Relaxed structures: Na5LiS6

Biaxial strain was applied to Na5LiS6 in the (010) plane. Positive strain is tensile. Indices refer to the conventional cell of the ordered crystal (Amm2). On the hexagonal axes of the simpler crystal in which Li and Na aren't told apart, (010) is of the type {10-10}. The atoms and the rest of the lattice relaxed, so that the only stress is the imposed one.

Na5LiS6 (Amm2), unstable to distortion according to a learned potential, relaxed in PBEsol (GPAW):
{"group": "Amm2", "cell": {"a": 5.196, "b": 12.945, "c": 7.504}, "sites": [["Li", "2b", 0.5, 0, 0.6525], ["Na", "2a", 0, 0, 0.3046], ["Na", "4d", 0, 0.1601, 0.8465], ["Na", "4e", 0.5, 0.1771, 0.1776], ["S", "4c", 0.2956, 0, 0.9869], ["S", "8f", 0.2082, 0.1603, 0.5053]]}

Na5LiS6 (Amm2), +0.8% biaxial strain in the (010) plane, relaxed in PBEsol (GPAW):
{"group": "Amm2", "cell": {"a": 5.238, "b": 12.879, "c": 7.564}, "sites": [["Li", "2b", 0.5, 0, 0.652], ["Na", "2a", 0, 0, 0.303], ["Na", "4d", 0, 0.1596, 0.8454], ["Na", "4e", 0.5, 0.1774, 0.1789], ["S", "4c", 0.2971, 0, 0.9873], ["S", "8f", 0.2067, 0.1604, 0.5054]]}

Na5LiS6 (Amm2), +1.6% biaxial strain in the (010) plane, relaxed in PBEsol (GPAW):
{"group": "Amm2", "cell": {"a": 5.28, "b": 12.816, "c": 7.624}, "sites": [["Li", "2b", 0.5, 0, 0.6514], ["Na", "2a", 0, 0, 0.3016], ["Na", "4d", 0, 0.1591, 0.8445], ["Na", "4e", 0.5, 0.1777, 0.1801], ["S", "4c", 0.2986, 0, 0.9878], ["S", "8f", 0.2051, 0.1604, 0.5056]]}

Na5LiS6 (Amm2), +2.4% biaxial strain in the (010) plane, relaxed in PBEsol (GPAW):
{"group": "Amm2", "cell": {"a": 5.321, "b": 12.753, "c": 7.684}, "sites": [["Li", "2b", 0.5, 0, 0.6504], ["Na", "2a", 0, 0, 0.3003], ["Na", "4d", 0, 0.1586, 0.8436], ["Na", "4e", 0.5, 0.178, 0.1811], ["S", "4c", 0.3, 0, 0.9883], ["S", "8f", 0.2035, 0.1605, 0.5059]]}

Na5LiS6 (Amm2), +2.4% biaxial strain in the (010) plane, other dimensions held, relaxed in PBEsol (GPAW):
{"group": "Amm2", "cell": {"a": 5.321, "b": 12.945, "c": 7.684}, "sites": [["Li", "2b", 0.5, 0, 0.6527], ["Na", "2a", 0, 0, 0.303], ["Na", "4d", 0, 0.1587, 0.8442], ["Na", "4e", 0.5, 0.1777, 0.1795], ["S", "4c", 0.2998, 0, 0.9879], ["S", "8f", 0.2036, 0.1608, 0.5053]]}
